Relaxed structures: Zr2CoAg

Biaxial strain was applied to Zr2CoAg in the (010) plane. Positive strain is tensile. Indices refer to the conventional cell of the ordered crystal (Amm2). The atoms and the rest of the lattice relaxed, so that the only stress is the imposed one.

Zr2CoAg (Amm2), -0.5% biaxial strain in the (010) plane, relaxed in PBE (VASP):
{"group": "Amm2", "cell": {"a": 4.22, "b": 3.349, "c": 10.497}, "sites": [["Ag", "2b", 0.5, 0, 0.0771], ["Co", "2a", 0, 0, 0.9033], ["Zr", "2a", 0, 0, 0.6625], ["Zr", "2b", 0.5, 0, 0.3571]]}

Zr2CoAg (Amm2), -1% biaxial strain in the (010) plane, relaxed in PBE (VASP):
{"group": "Amm2", "cell": {"a": 4.199, "b": 3.374, "c": 10.444}, "sites": [["Ag", "2b", 0.5, 0, 0.4228], ["Co", "2a", 0, 0, 0.5965], ["Zr", "2a", 0, 0, 0.8381], ["Zr", "2b", 0.5, 0, 0.1426]]}

Zr2CoAg (Amm2), -1.5% biaxial strain in the (010) plane, relaxed in PBE (VASP):
{"group": "Amm2", "cell": {"a": 4.178, "b": 3.403, "c": 10.392}, "sites": [["Ag", "2b", 0.5, 0, 0.4225], ["Co", "2a", 0, 0, 0.5965], ["Zr", "2a", 0, 0, 0.8387], ["Zr", "2b", 0.5, 0, 0.1423]]}

Zr2CoAg (Amm2), -1.5% biaxial strain in the (010) plane, other dimensions held, relaxed in PBE (VASP):
{"group": "Amm2", "cell": {"a": 4.178, "b": 3.325, "c": 10.392}, "sites": [["Ag", "2b", 0.5, 0, 0.4228], ["Co", "2a", 0, 0, 0.5957], ["Zr", "2a", 0, 0, 0.8385], ["Zr", "2b", 0.5, 0, 0.143]]}
